Y2RuIn3 (P63/mmc)

The starting structure is a calculated one from the Alexandria database (agm002245705).

How was it computed?
r2SCAN: meta-GGA DFT (our DFT code), gave the structure
HSE06: hybrid DFT (our DFT code), at the r2SCAN geometry
PBEsol: plane-wave DFT (our DFT code), relaxed for itself
PET-MAD-S 1.6: machine-learned potential, relaxed for itself

Computing times, on virtual CPUs of a shared AMD EPYC server
Method | k-points | One run
r2SCAN (our DFT code) | 7×7×4 | 56 s on 1 CPU
r2SCAN (VASP) | 7×7×4 | not given
PBEsol (our DFT code) | 7×7×4 | 39 s on 1 CPU
r2SCAN+SOC (our DFT code) | 7×7×4 | 78 s on 2 CPUs
OFR2 (VASP) | 7×7×4 | not given
TASK (VASP) | 7×7×4 | not given
HSE06 (our DFT code) | 7×7×4 | 51 s on 12 CPUs
PET-MAD-S 1.6 | n/a | under 1 s on 1 CPU
PBEsol+DMFT (w2dynamics) | 6×6×4 | not given
One run is the wall time to compute the 12-atom cell from scratch, at fixed geometry with those k-points, plus any analysis of its bands, orbitals and charges, which differs between methods. DMFT's k-points and times are for primitive cells, which can have fewer atoms, and one run covers its bands and all the iterations of its loop.

HSE06 tends to make a metal's bands too wide and its moments too large, so a GGA is often nearer to measurement. The density of states is a broadened average over interpolated bands, and can be 20% or more from the value at the Fermi level itself.

Where are the atoms?
The crystal is hexagonal (P63/mmc). Its primitive cell in extended XYZ format, in Å:
12
Lattice="5.8225 0 0 -2.9112 5.0424 0 0 0 9.1783" pbc="T T T"
Y 0 3.362 0.483
Y 2.911 1.681 8.695
Y 2.911 1.681 5.072
Y 0 3.362 4.106
Ru 0 0 0
Ru 0 0 4.589
In 2.911 3.377 2.295
In 0 1.665 6.884
In -1.469 4.21 6.884
In 4.381 0.832 2.295
In 1.442 0.832 2.295
In 1.469 4.21 6.884

What does the calculation predict?
Property | r2SCAN | HSE06 | PBEsol | PET-MAD-S 1.6
Formation energy (eV/atom) | −0.505 | n/a | −0.429 | −0.506
Volume per atom (Å³) | 22.46 | n/a | 21.83 | 22.31
Bulk modulus (GPa) | n/a | n/a | 94 | 84
Density of states within 0.4 eV of E_F (states/eV per atom) | 0.53 | 0.42 | 0.58 | n/a
Shear modulus (GPa) | n/a | n/a | 49 | 50
Debye temperature from elasticity (K) | n/a | n/a | 296 | 298
Highest phonon at Γ (cm⁻¹) | n/a | n/a | 244 | 232

It has no band gap in r2SCAN, and the states at the Fermi level are mainly Y d and Ru d. It has none in HSE06 either. Dynamical mean-field theory (PBEsol+DMFT in w2dynamics; U = 4.7 eV and J = 0.62 eV on Ru d) describes the paramagnet at 600 K. Such results depend on U and J. The paramagnet is a Fermi liquid. It has a mass enhancement of 1.1 and no large unscreened d moment.

What is known of its stability?
At 0 K, PBEsol finds no imaginary vibration at the zone centre.